Relaxed structures from a DFT study of interstitial C in SnO2 (P42/mnm)

They can include metastable forms and reference structures, such as a clean host or a free molecule. Learned potentials proposed many of the starting structures, and made any amorphous part.

A periodic cell (CO48Sn24, charge +1, net moment 1 μB), relaxed in HSE06:
73
Lattice="9.5187 0 0 0 9.5187 0 0 0 9.6027" pbc="T T T"
C 3.726 1.153 1.172
Sn 2.08 2.594 1.541
O 8.619 0.94 1.57
Sn 7.147 2.374 1.593
O 5.635 3.79 1.59
O 0.748 3.963 1.56
O 3.843 5.699 1.565
O 8.563 5.732 1.584
Sn 2.373 7.138 1.571
Sn 7.125 7.13 1.578
O 0.931 8.612 1.569
O 5.655 8.586 1.575
O 4.132 1.315 2.279
O 1.441 1.476 3.132
O 3.138 3.433 3.143
O 6.372 1.322 3.226
O 8.03 3.336 3.183
Sn 4.725 4.762 3.176
Sn 9.468 4.818 3.208
O 1.454 6.237 3.175
O 6.191 6.239 3.192
O 3.349 8.078 3.166
O 8.005 8.085 3.193
Sn 9.501 9.517 3.177
Sn 4.999 9.287 3.349
Sn 2.392 2.365 4.742
O 3.886 0.884 4.753
O 8.634 0.937 4.792
Sn 7.156 2.381 4.794
O 0.892 3.815 4.755
O 5.635 3.794 4.752
O 3.849 5.703 4.784
O 8.614 5.675 4.806
Sn 2.384 7.148 4.777
Sn 7.183 7.075 4.812
O 0.927 8.597 4.757
O 5.731 8.492 4.955
Sn 4.705 0.049 6.387
O 1.48 1.448 6.357
O 6.213 1.456 6.383
O 3.285 3.293 6.356
O 8.046 3.313 6.389
Sn 0.037 4.716 6.375
Sn 4.752 4.74 6.373
O 6.254 6.142 6.387
O 1.457 6.205 6.365
O 8.1 8.028 6.381
O 3.278 8.074 6.382
Sn 0.011 9.513 6.375
O 8.598 5.691 7.936
O 5.701 8.548 7.887
O 3.837 0.92 7.971
O 8.577 0.91 7.963
Sn 2.367 2.381 7.962
Sn 7.129 2.373 7.984
O 0.908 3.848 7.995
O 5.643 3.804 7.99
O 3.836 5.68 7.969
Sn 2.362 7.121 7.966
Sn 7.155 7.112 7.956
O 0.924 8.6 7.985
O 1.343 1.531 9.542
Sn 9.43 4.833 9.539
Sn 4.856 9.378 9.45
O 6.225 1.414 9.593
O 8.017 3.328 9.581
O 3.229 3.354 9.58
Sn 4.75 4.76 9.574
O 1.433 6.228 9.577
O 6.209 6.22 9.57
O 3.311 8.039 9.568
O 8.018 8.071 9.573
Sn 9.493 9.511 9.565

A periodic cell (CO48Sn24, charge +4), relaxed in DD-RSH-CAM:
73
Lattice="9.5187 0 0 0 9.5187 0 0 0 9.6027" pbc="T T T"
Sn 4.743 0.067 0.001
C 9.446 1.311 0.006
O 1.196 1.537 0.005
O 6.213 1.507 0.002
O 3.206 3.271 0.001
O 7.938 3.455 0.003
Sn 4.732 4.714 0.001
Sn 9.512 4.672 0.002
O 6.154 6.175 0.001
O 1.496 6.281 0
O 3.325 8.068 0
O 7.778 8.131 0.001
O 8.853 1.186 1.13
O 8.735 5.939 1.47
O 3.808 0.964 1.599
Sn 7.079 2.467 1.589
O 5.614 3.823 1.612
O 0.903 3.854 1.601
O 3.891 5.647 1.615
Sn 6.955 7.124 1.629
O 0.961 8.463 1.62
O 5.599 8.625 1.608
Sn 2.405 2.433 1.667
Sn 2.608 7.155 1.686
O 8.091 3.362 3.145
O 8.044 8.15 3.123
Sn 4.791 0.076 3.223
O 1.439 1.429 3.17
O 6.35 1.446 3.173
O 3.272 3.322 3.239
Sn 4.791 4.723 3.241
Sn 0.041 4.838 3.203
O 1.56 6.205 3.191
O 6.253 6.203 3.245
Sn 0.102 9.428 3.219
O 3.363 8.108 3.26
O 8.695 0.905 4.801
O 3.867 0.994 4.803
Sn 2.338 2.385 4.803
Sn 7.253 2.395 4.804
O 0.887 3.846 4.803
O 5.726 3.786 4.803
O 3.902 5.668 4.802
O 8.657 5.781 4.803
Sn 2.452 7.101 4.802
Sn 7.174 7.221 4.803
O 0.965 8.527 4.798
O 5.73 8.666 4.803
O 3.362 8.109 6.343
Sn 4.791 0.077 6.382
O 1.437 1.427 6.436
O 6.351 1.446 6.434
O 3.271 3.322 6.367
Sn 4.79 4.722 6.364
Sn 0.042 4.837 6.404
O 1.561 6.204 6.412
O 6.253 6.203 6.36
Sn 0.104 9.424 6.378
O 8.093 3.36 6.463
O 8.044 8.15 6.481
Sn 2.403 2.431 7.938
Sn 2.609 7.155 7.917
O 3.808 0.963 8.006
Sn 7.079 2.467 8.019
O 5.615 3.824 7.994
O 0.903 3.853 8.005
O 3.893 5.648 7.99
Sn 6.954 7.124 7.976
O 0.962 8.463 7.98
O 5.598 8.625 7.997
O 8.735 5.939 8.135
O 8.852 1.187 8.489
Sn 0.116 7.713 9.601

A periodic cell (CO48Sn24, charge +2), relaxed in DD-RSH-CAM:
73
Lattice="9.5187 0 0 0 9.5187 0 0 0 9.6027" pbc="T T T"
Sn 4.748 0.06 0.002
C 9.498 0.965 0.003
O 6.21 1.512 0.003
O 1.199 1.678 0.005
O 3.268 3.258 0.001
O 7.961 3.475 0.005
Sn 4.781 4.672 0.002
Sn 9.467 4.813 0.002
O 6.149 6.169 0.001
O 7.942 7.916 0
O 3.27 8.075 0
O 8.813 1.169 1.232
O 3.784 0.939 1.599
Sn 2.351 2.441 1.632
Sn 7.161 2.444 1.58
O 5.665 3.822 1.632
O 0.945 3.948 1.577
O 3.865 5.614 1.586
O 8.601 5.751 1.624
Sn 7.024 7.09 1.623
O 5.64 8.611 1.586
Sn 2.563 7.104 1.692
O 1.048 8.466 1.832
O 8.037 8.151 3.137
Sn 4.793 0.055 3.204
O 6.325 1.442 3.165
O 1.424 1.487 3.19
O 3.287 3.308 3.214
O 8.101 3.315 3.193
Sn 4.781 4.725 3.231
Sn 0.02 4.81 3.209
O 1.561 6.175 3.221
O 6.214 6.226 3.245
Sn 0.053 9.506 3.217
O 3.415 8.047 3.253
O 8.648 0.918 4.799
O 3.862 0.968 4.803
Sn 2.365 2.401 4.803
Sn 7.2 2.388 4.804
O 0.903 3.849 4.803
O 5.704 3.788 4.804
O 3.88 5.648 4.803
O 8.633 5.765 4.803
Sn 2.432 7.123 4.801
Sn 7.168 7.215 4.801
O 0.961 8.586 4.793
O 5.736 8.673 4.803
O 3.413 8.048 6.35
Sn 4.794 0.055 6.401
O 6.327 1.442 6.445
O 1.42 1.484 6.416
O 3.285 3.306 6.393
O 8.103 3.311 6.416
Sn 4.78 4.724 6.375
Sn 0.021 4.809 6.397
O 1.56 6.177 6.383
O 6.214 6.226 6.359
Sn 0.061 9.494 6.368
O 8.039 8.15 6.464
O 1.047 8.467 7.768
Sn 2.563 7.104 7.911
O 3.783 0.939 8.006
Sn 2.349 2.438 7.976
Sn 7.162 2.445 8.031
O 5.665 3.822 7.975
O 0.945 3.947 8.029
O 3.866 5.614 8.019
O 8.6 5.749 7.981
Sn 7.023 7.09 7.981
O 5.64 8.611 8.02
O 8.811 1.176 8.398
O 1.291 6.516 9.602
Sn 0.304 8.403 9.602

A periodic cell (CO48Sn24, charge +1, net moment 1 μB), relaxed in DD-RSH-CAM:
73
Lattice="9.5187 0 0 0 9.5187 0 0 0 9.6027" pbc="T T T"
C 3.713 1.118 1.175
Sn 2.089 2.606 1.545
O 8.609 0.927 1.571
Sn 7.148 2.374 1.592
O 5.635 3.795 1.586
O 0.755 3.973 1.564
O 3.836 5.687 1.567
O 8.557 5.727 1.581
Sn 2.37 7.132 1.569
Sn 7.127 7.134 1.578
O 0.939 8.622 1.569
O 5.657 8.596 1.582
O 4.107 1.285 2.266
O 1.428 1.496 3.134
O 3.158 3.414 3.146
Sn 9.503 -0.001 3.177
O 6.351 1.346 3.227
O 8.035 3.328 3.182
Sn 4.732 4.765 3.178
Sn 9.459 4.822 3.206
O 1.448 6.244 3.175
O 6.2 6.239 3.192
O 3.354 8.062 3.166
O 8.02 8.071 3.192
Sn 4.988 9.297 3.352
Sn 2.387 2.372 4.746
O 3.883 0.878 4.762
O 8.629 0.926 4.791
Sn 7.157 2.38 4.795
O 0.897 3.833 4.753
O 5.646 3.808 4.756
O 3.844 5.693 4.783
O 8.608 5.674 4.806
Sn 2.383 7.144 4.777
Sn 7.181 7.082 4.814
O 0.933 8.605 4.757
O 5.74 8.506 4.946
Sn 4.71 0.043 6.389
O 1.475 1.457 6.356
O 6.216 1.459 6.384
O 3.287 3.289 6.359
O 8.05 3.307 6.388
Sn 0.035 4.718 6.374
Sn 4.754 4.743 6.373
O 1.453 6.212 6.365
O 6.251 6.154 6.386
O 8.103 8.024 6.384
O 3.284 8.062 6.38
Sn 0.01 9.514 6.374
O 8.593 5.681 7.94
O 5.709 8.547 7.886
O 3.837 0.91 7.968
O 8.581 0.909 7.963
Sn 2.364 2.382 7.962
Sn 7.131 2.374 7.982
O 5.649 3.813 7.99
O 0.902 3.853 7.994
O 3.835 5.675 7.967
Sn 2.364 7.121 7.965
Sn 7.159 7.108 7.957
O 0.926 8.607 7.985
Sn 4.865 9.37 9.443
O 1.342 1.541 9.546
Sn 9.433 4.829 9.542
O 6.227 1.416 9.59
O 8.021 3.318 9.581
O 3.223 3.358 9.576
Sn 4.749 4.765 9.572
O 1.431 6.232 9.573
O 6.205 6.232 9.572
O 3.319 8.026 9.566
O 8.021 8.068 9.573
Sn 9.492 9.517 9.564

A periodic cell (CO48Sn24), relaxed in DD-RSH-CAM:
73
Lattice="9.5187 0 0 0 9.5187 0 0 0 9.6027" pbc="T T T"
C 3.654 1.141 1.275
Sn 2.137 2.56 1.491
O 0.786 3.935 1.547
O 8.614 0.928 1.564
Sn 7.144 2.37 1.592
O 5.631 3.793 1.58
O 3.846 5.693 1.56
O 8.577 5.715 1.582
Sn 2.375 7.133 1.569
Sn 7.138 7.123 1.58
O 0.942 8.625 1.565
O 5.685 8.563 1.588
O 4.099 1.209 2.413
Sn 9.509 0.012 3.176
O 6.404 1.334 3.237
O 1.396 1.507 3.159
O 8.042 3.332 3.176
O 3.15 3.441 3.16
Sn 4.722 4.755 3.171
Sn 9.494 4.79 3.195
O 1.456 6.232 3.17
O 6.205 6.228 3.193
O 3.361 8.035 3.178
O 8.026 8.075 3.195
Sn 5.016 9.28 3.348
Sn 2.407 2.352 4.725
O 3.885 0.861 4.815
O 8.625 0.921 4.799
Sn 7.162 2.38 4.794
O 0.894 3.83 4.761
O 5.653 3.81 4.752
O 3.859 5.705 4.782
O 8.614 5.674 4.785
Sn 2.389 7.146 4.774
Sn 7.189 7.076 4.809
O 0.925 8.593 4.757
O 5.745 8.498 4.957
O 1.464 1.462 6.34
O 3.282 3.306 6.335
Sn 4.718 0.035 6.418
O 6.22 1.46 6.388
O 8.044 3.312 6.384
Sn 0.018 4.737 6.364
Sn 4.756 4.744 6.365
O 1.454 6.215 6.359
O 6.254 6.162 6.388
O 8.092 8.026 6.386
O 3.282 8.06 6.385
Sn 0.012 9.514 6.371
O 8.557 0.892 7.949
Sn 2.355 2.399 7.932
O 3.857 5.703 7.945
O 8.586 5.696 7.943
O 3.819 0.936 7.955
Sn 7.13 2.374 7.985
O 5.658 3.821 7.975
O 0.886 3.868 7.961
Sn 2.362 7.117 7.964
Sn 7.14 7.13 7.969
O 0.916 8.595 7.974
O 5.678 8.577 7.96
O 1.29 1.557 9.463
O 3.195 3.438 9.481
Sn 9.445 4.818 9.534
Sn 4.781 9.448 9.516
Sn 9.497 0.006 9.553
O 6.244 1.437 9.591
O 8.026 3.327 9.58
Sn 4.74 4.761 9.557
O 1.427 6.224 9.573
O 6.222 6.207 9.573
O 3.296 8.004 9.56
O 8.043 8.055 9.577

A periodic cell (CO48Sn24, charge +1, net moment 1 μB), relaxed in DD-RSH-CAM:
73
Lattice="9.5187 0 0 0 9.5187 0 0 0 9.6027" pbc="T T T"
Sn 4.748 0.059 0.001
C 9.498 0.973 0.005
O 6.212 1.509 0.002
O 1.195 1.692 0.007
O 3.271 3.259 0.001
O 7.96 3.481 0.004
Sn 4.782 4.672 0.002
Sn 9.473 4.813 0.002
O 6.153 6.168 0.001
O 1.29 6.511 0
O 7.944 7.918 -0.001
O 3.273 8.078 0.001
O 8.814 1.177 1.228
O 3.786 0.942 1.601
Sn 2.354 2.441 1.632
Sn 7.164 2.443 1.579
O 5.667 3.818 1.628
O 0.949 3.948 1.578
O 3.867 5.614 1.585
O 8.598 5.75 1.625
Sn 7.024 7.089 1.626
O 5.64 8.607 1.583
Sn 2.563 7.102 1.69
O 1.05 8.461 1.83
O 8.032 8.144 3.137
Sn 4.793 0.053 3.204
O 6.324 1.441 3.161
O 1.427 1.488 3.189
O 3.291 3.312 3.214
O 8.102 3.317 3.191
Sn 4.78 4.726 3.232
Sn 0.021 4.807 3.209
O 1.558 6.174 3.22
O 6.209 6.217 3.245
Sn 0.045 9.51 3.213
O 3.413 8.048 3.252
O 8.643 0.924 4.798
O 3.865 0.972 4.804
Sn 2.368 2.401 4.804
Sn 7.2 2.386 4.804
O 0.907 3.846 4.802
O 5.706 3.784 4.802
O 3.874 5.651 4.804
O 8.63 5.76 4.804
Sn 2.428 7.127 4.8
Sn 7.162 7.209 4.801
O 0.956 8.587 4.792
O 5.733 8.67 4.801
Sn 4.794 0.053 6.401
O 6.325 1.44 6.448
O 1.426 1.486 6.416
O 3.291 3.311 6.394
O 8.104 3.314 6.418
Sn 4.779 4.724 6.374
Sn 0.022 4.807 6.396
O 1.556 6.177 6.383
O 6.208 6.216 6.359
O 3.411 8.05 6.35
Sn 0.051 9.5 6.371
O 8.034 8.139 6.463
O 1.051 8.465 7.77
Sn 2.565 7.103 7.914
O 3.783 0.941 8.008
Sn 2.351 2.439 7.976
Sn 7.165 2.444 8.03
O 5.668 3.818 7.977
O 0.949 3.947 8.026
O 3.866 5.614 8.023
O 8.599 5.748 7.983
Sn 7.023 7.088 7.977
O 5.639 8.606 8.019
O 8.812 1.189 8.405
Sn 0.307 8.409 9.601

A periodic cell (CO48Sn24, charge +4), relaxed in HSE06:
73
Lattice="9.5187 0 0 0 9.5187 0 0 0 9.6027" pbc="T T T"
Sn 4.75 0.066 0.002
C 9.458 1.279 0.006
O 1.223 1.495 0.005
O 6.241 1.476 0.002
O 3.187 3.295 0.001
O 7.93 3.456 0.003
Sn 0.003 4.665 0.002
Sn 4.732 4.707 0.001
O 6.189 6.144 0.001
O 1.502 6.267 -0.001
O 3.316 8.09 0.001
O 7.766 8.177 0.001
O 8.856 1.158 1.145
O 8.746 5.957 1.467
O 3.822 0.981 1.598
Sn 7.087 2.453 1.595
O 0.885 3.834 1.604
O 5.593 3.789 1.611
O 3.914 5.67 1.612
Sn 6.953 7.127 1.625
O 0.966 8.484 1.605
O 5.569 8.596 1.61
Sn 2.405 2.433 1.669
Sn 2.612 7.167 1.68
O 8.079 3.381 3.144
O 8.028 8.166 3.114
Sn 4.791 0.08 3.222
O 1.444 1.426 3.171
O 6.378 1.413 3.174
O 3.257 3.349 3.239
Sn 4.791 4.725 3.24
Sn 0.036 4.843 3.204
O 1.565 6.199 3.18
O 6.282 6.174 3.243
Sn 0.09 9.439 3.204
O 3.341 8.136 3.264
O 8.704 0.922 4.801
O 3.885 1.024 4.803
Sn 2.329 2.394 4.802
Sn 7.262 2.395 4.804
O 0.871 3.842 4.803
O 5.714 3.76 4.803
O 3.917 5.693 4.803
O 8.669 5.808 4.803
Sn 2.439 7.106 4.801
Sn 7.179 7.229 4.802
O 0.934 8.512 4.798
O 5.716 8.648 4.802
O 3.339 8.138 6.339
Sn 4.791 0.081 6.383
O 1.442 1.426 6.434
O 6.379 1.412 6.434
O 3.256 3.346 6.368
Sn 4.791 4.723 6.366
Sn 0.037 4.843 6.401
O 1.565 6.2 6.424
O 6.282 6.174 6.361
Sn 0.093 9.434 6.391
O 8.081 3.38 6.464
O 8.029 8.166 6.49
Sn 2.404 2.431 7.939
Sn 2.614 7.167 7.923
O 3.822 0.981 8.006
Sn 7.088 2.452 8.014
O 0.885 3.834 8.002
O 5.594 3.788 7.995
O 3.915 5.67 7.992
Sn 6.952 7.127 7.98
O 0.967 8.486 7.996
O 5.568 8.596 7.995
O 8.747 5.958 8.138
O 8.855 1.161 8.473
Sn 0.099 7.704 9.601

A periodic cell (CO48Sn24, charge +2), relaxed in HSE06:
73
Lattice="9.5187 0 0 0 9.5187 0 0 0 9.6027" pbc="T T T"
Sn 4.744 0.062 0.002
C 9.503 0.939 0.002
O 6.218 1.499 0.003
O 1.204 1.656 0.004
O 3.266 3.26 0.001
O 7.961 3.474 0.005
Sn 4.786 4.658 0.001
Sn 9.477 4.808 0.002
O 6.163 6.153 0.001
O 1.302 6.498 0
O 7.915 7.966 0
O 3.264 8.088 0
Sn 0.302 8.384 0
O 8.814 1.145 1.241
O 3.78 0.943 1.603
Sn 2.35 2.438 1.63
Sn 7.167 2.434 1.583
O 5.661 3.803 1.633
O 0.944 3.942 1.578
O 3.874 5.617 1.582
O 8.618 5.782 1.614
Sn 7.016 7.094 1.624
O 5.622 8.599 1.585
Sn 2.574 7.108 1.689
O 1.057 8.47 1.832
O 8.024 8.164 3.133
Sn 4.792 0.058 3.205
O 6.339 1.427 3.165
O 1.413 1.493 3.189
O 3.284 3.314 3.213
O 8.101 3.327 3.19
Sn 4.779 4.726 3.231
Sn 0.02 4.818 3.206
O 1.569 6.166 3.215
O 6.225 6.21 3.247
Sn 0.037 9.517 3.205
O 3.42 8.049 3.256
O 8.646 0.93 4.799
O 3.862 0.98 4.803
Sn 2.357 2.405 4.803
Sn 7.204 2.39 4.805
O 5.698 3.773 4.804
O 0.895 3.85 4.803
O 3.88 5.657 4.803
O 8.643 5.788 4.803
Sn 2.42 7.133 4.801
Sn 7.166 7.223 4.802
O 0.944 8.584 4.794
O 5.737 8.675 4.803
O 3.417 8.05 6.347
Sn 4.793 0.058 6.4
O 6.341 1.425 6.445
O 1.41 1.491 6.417
O 3.282 3.312 6.393
O 8.104 3.324 6.419
Sn 4.779 4.725 6.375
Sn 0.02 4.817 6.399
O 1.567 6.168 6.388
O 6.225 6.211 6.357
Sn 0.045 9.507 6.381
O 8.027 8.164 6.47
O 1.056 8.472 7.769
Sn 2.573 7.108 7.915
O 3.779 0.943 8.002
Sn 2.348 2.435 7.977
Sn 7.168 2.435 8.027
O 5.662 3.803 7.973
O 0.943 3.941 8.028
O 3.875 5.617 8.022
O 8.617 5.779 7.991
Sn 7.016 7.093 7.981
O 5.622 8.598 8.02
O 8.812 1.15 8.387

A periodic cell (CO48Sn24, charge +1, atomic moments summing to 0.9 μB), relaxed in HSE06:
73
Lattice="9.5187 0 0 0 9.5187 0 0 0 9.6027" pbc="T T T"
Sn 4.746 0.06 0.002
C 9.505 0.942 0.004
O 6.22 1.493 0.002
O 1.199 1.67 0.006
O 3.269 3.259 0.001
O 7.962 3.48 0.004
Sn 4.79 4.655 0.002
Sn 9.479 4.813 0.002
O 6.166 6.15 0.001
O 1.304 6.492 0
O 7.914 7.977 -0.001
O 3.266 8.094 0.001
O 8.815 1.152 1.235
O 3.781 0.946 1.603
Sn 2.353 2.436 1.633
Sn 7.169 2.435 1.58
O 5.662 3.796 1.63
O 0.948 3.941 1.576
O 3.875 5.617 1.58
O 8.618 5.783 1.615
Sn 7.02 7.093 1.622
O 5.62 8.59 1.584
Sn 2.572 7.105 1.687
O 1.058 8.467 1.831
O 8.019 8.159 3.131
Sn 0.028 0.003 3.203
Sn 4.792 0.059 3.204
O 6.34 1.423 3.159
O 1.416 1.493 3.19
O 3.288 3.319 3.213
O 8.102 3.331 3.186
Sn 4.779 4.726 3.23
Sn 0.02 4.818 3.205
O 1.569 6.163 3.215
O 6.22 6.203 3.245
O 3.42 8.051 3.256
O 8.64 0.939 4.799
O 3.863 0.984 4.804
Sn 2.36 2.407 4.803
Sn 7.202 2.391 4.803
O 0.898 3.849 4.802
O 5.699 3.769 4.803
O 3.876 5.662 4.803
O 8.643 5.783 4.804
Sn 2.415 7.136 4.801
Sn 7.167 7.216 4.801
O 0.942 8.583 4.793
O 5.736 8.671 4.801
O 3.418 8.053 6.346
Sn 4.793 0.059 6.4
O 6.343 1.422 6.449
O 1.413 1.492 6.415
O 3.287 3.318 6.394
O 8.103 3.327 6.422
Sn 4.778 4.725 6.376
Sn 0.02 4.818 6.4
O 1.566 6.166 6.389
O 6.219 6.201 6.36
Sn 0.034 9.512 6.385
O 8.02 8.155 6.47
O 1.06 8.472 7.77
Sn 2.574 7.106 7.917
O 3.78 0.945 8.005
Sn 2.35 2.434 7.974
Sn 7.17 2.435 8.029
O 5.663 3.796 7.975
O 0.947 3.939 8.028
O 3.875 5.617 8.028
O 8.618 5.782 7.992
Sn 7.019 7.091 7.982
O 5.619 8.59 8.018
O 8.813 1.162 8.397
Sn 0.301 8.385 9.601

A periodic cell (CO48Sn24), relaxed in HSE06:
73
Lattice="9.5187 0 0 0 9.5187 0 0 0 9.6027" pbc="T T T"
C 3.66 1.157 1.277
Sn 2.132 2.554 1.486
O 0.783 3.933 1.542
O 8.619 0.937 1.562
Sn 7.147 2.373 1.592
O 5.626 3.781 1.582
O 3.852 5.704 1.559
O 8.579 5.719 1.591
Sn 2.375 7.134 1.568
Sn 7.135 7.12 1.577
O 0.945 8.623 1.567
O 5.68 8.558 1.579
O 4.11 1.236 2.422
Sn 9.506 0.011 3.177
O 6.42 1.315 3.231
O 1.399 1.497 3.152
O 8.037 3.342 3.179
O 3.128 3.464 3.152
Sn 4.719 4.754 3.171
Sn 9.506 4.785 3.197
O 1.458 6.233 3.172
O 6.193 6.231 3.192
O 3.36 8.057 3.169
O 8.015 8.087 3.193
Sn 5.032 9.272 3.354
Sn 2.411 2.346 4.719
O 5.647 3.792 4.747
O 3.881 0.862 4.803
O 8.625 0.927 4.8
Sn 7.165 2.381 4.796
O 0.895 3.809 4.764
O 3.865 5.717 4.782
O 8.62 5.672 4.785
Sn 7.192 7.07 4.808
Sn 2.395 7.151 4.775
O 0.926 8.586 4.755
O 5.745 8.486 4.976
O 1.464 1.453 6.337
O 3.285 3.311 6.328
Sn 4.714 0.039 6.422
O 6.213 1.456 6.386
O 8.046 3.317 6.388
Sn 0.023 4.732 6.366
Sn 4.757 4.742 6.364
O 6.259 6.148 6.389
O 1.457 6.208 6.356
O 8.098 8.027 6.385
O 3.281 8.071 6.388
Sn 0.015 9.511 6.372
Sn 2.354 2.402 7.925
O 3.862 5.711 7.946
O 8.587 5.704 7.936
O 3.814 0.95 7.964
O 8.546 0.885 7.95
Sn 7.129 2.37 7.984
O 5.655 3.808 7.975
O 0.892 3.865 7.97
Sn 2.361 7.112 7.963
Sn 7.136 7.133 7.971
O 0.922 8.589 7.974
O 5.677 8.576 7.964
O 1.286 1.553 9.458
O 3.196 3.441 9.482
Sn 9.436 4.824 9.533
Sn 4.77 9.455 9.523
O 6.24 1.43 9.596
O 8.021 3.333 9.578
Sn 4.742 4.76 9.558
O 1.423 6.222 9.574
O 6.225 6.193 9.574
O 3.295 8.011 9.56
O 8.047 8.056 9.581
Sn 9.497 9.516 9.554

A periodic cell (CO48Sn24, charge +1, atomic moments summing to 0.8 μB), relaxed in HSE06:
73
Lattice="9.5187 0 0 0 9.5187 0 0 0 9.6027" pbc="T T T"
C 3.732 1.165 1.166
Sn 2.078 2.59 1.54
O 8.623 0.947 1.57
Sn 7.15 2.377 1.593
O 5.633 3.787 1.59
O 0.748 3.961 1.56
O 3.842 5.702 1.565
O 8.565 5.735 1.587
Sn 2.371 7.137 1.571
Sn 7.122 7.13 1.578
O 0.928 8.61 1.571
O 5.652 8.585 1.571
O 4.139 1.321 2.282
O 1.447 1.468 3.133
O 3.135 3.435 3.142
O 6.379 1.317 3.222
O 8.027 3.343 3.184
Sn 4.723 4.762 3.177
Sn 9.472 4.817 3.208
O 1.456 6.237 3.176
O 6.183 6.243 3.19
O 3.346 8.087 3.163
O 7.999 8.093 3.191
Sn 9.499 9.518 3.179
Sn 5.004 9.287 3.352
Sn 2.394 2.361 4.744
O 3.886 0.887 4.751
O 8.635 0.943 4.791
Sn 7.158 2.383 4.795
O 0.892 3.806 4.755
O 5.633 3.787 4.751
O 3.849 5.707 4.784
O 8.616 5.676 4.806
Sn 2.385 7.149 4.778
Sn 7.183 7.074 4.809
O 0.926 8.594 4.757
O 5.732 8.489 4.959
Sn 4.708 0.046 6.388
O 1.48 1.442 6.356
O 6.213 1.453 6.383
O 3.287 3.295 6.356
O 8.047 3.316 6.391
Sn 0.038 4.715 6.375
Sn 4.752 4.741 6.372
O 6.257 6.137 6.386
O 1.458 6.202 6.365
O 8.101 8.028 6.38
O 3.277 8.078 6.382
Sn 0.009 9.513 6.374
O 8.6 5.693 7.936
O 5.702 8.543 7.887
O 3.835 0.925 7.97
O 8.575 0.91 7.965
Sn 2.366 2.381 7.958
Sn 7.128 2.372 7.982
O 0.91 3.846 7.998
O 5.641 3.799 7.989
O 3.835 5.681 7.97
Sn 2.362 7.119 7.965
Sn 7.155 7.111 7.958
O 0.924 8.598 7.985
Sn 4.853 9.378 9.446
O 1.344 1.526 9.539
Sn 9.43 4.832 9.541
O 6.224 1.413 9.595
O 8.013 3.332 9.579
O 3.234 3.35 9.58
Sn 4.75 4.76 9.574
O 1.43 6.228 9.576
O 6.209 6.216 9.571
O 3.306 8.044 9.569
O 8.018 8.073 9.576
Sn 9.491 9.508 9.566

A periodic cell (CO48Sn24, charge +4), relaxed in DD-RSH-CAM:
73
Lattice="9.5187 0 0 0 9.5187 0 0 0 9.6027" pbc="T T T"
C 9.462 1.32 0.009
O 6.255 1.444 0
O 1.21 1.561 0.005
O 3.164 3.343 0.002
O 7.925 3.429 0.001
Sn 9.496 4.675 0.004
O 6.176 6.162 0
O 1.497 6.305 0.001
Sn 0.11 7.747 0.004
O 3.327 8.096 0
O 7.769 8.149 0
O 8.882 1.19 1.146
O 8.742 5.954 1.453
O 3.799 0.979 1.589
Sn 7.081 2.448 1.596
O 0.837 3.81 1.601
O 5.571 3.78 1.606
O 3.95 5.712 1.605
Sn 6.958 7.128 1.623
O 0.98 8.508 1.608
O 5.567 8.584 1.605
Sn 2.388 2.434 1.658
Sn 2.604 7.162 1.675
O 8.072 8.135 3.134
Sn 4.781 0.065 3.213
O 1.438 1.425 3.179
O 6.353 1.413 3.175
O 3.219 3.371 3.224
O 8.081 3.358 3.157
Sn 4.781 4.734 3.231
Sn 0.031 4.816 3.209
O 1.58 6.173 3.188
O 6.315 6.154 3.224
O 3.355 8.118 3.246
Sn 0.101 9.446 3.221
O 8.716 0.94 4.805
O 3.881 1.005 4.797
Sn 2.341 2.389 4.803
Sn 7.244 2.386 4.802
O 0.84 3.796 4.806
O 5.718 3.78 4.801
O 3.95 5.731 4.801
O 8.69 5.782 4.806
Sn 2.442 7.114 4.803
Sn 7.176 7.197 4.802
O 0.974 8.537 4.804
O 5.741 8.662 4.797
Sn 4.781 0.064 6.381
O 1.436 1.425 6.429
O 6.354 1.413 6.429
O 3.218 3.37 6.382
O 8.082 3.356 6.45
Sn 4.781 4.734 6.371
Sn 0.032 4.815 6.403
O 1.58 6.173 6.418
O 6.315 6.154 6.379
O 3.355 8.119 6.358
Sn 0.104 9.441 6.387
O 8.073 8.134 6.472
Sn 2.387 2.433 7.949
Sn 2.604 7.161 7.93
O 3.799 0.979 8.005
Sn 7.081 2.448 8.009
O 0.837 3.809 8.012
O 5.572 3.78 7.995
O 3.95 5.712 7.995
Sn 6.957 7.127 7.98
O 0.979 8.506 8.002
O 5.567 8.584 7.989
O 8.741 5.953 8.157
O 8.877 1.188 8.48
Sn 4.748 0.058 9.598
Sn 4.743 4.723 9.602
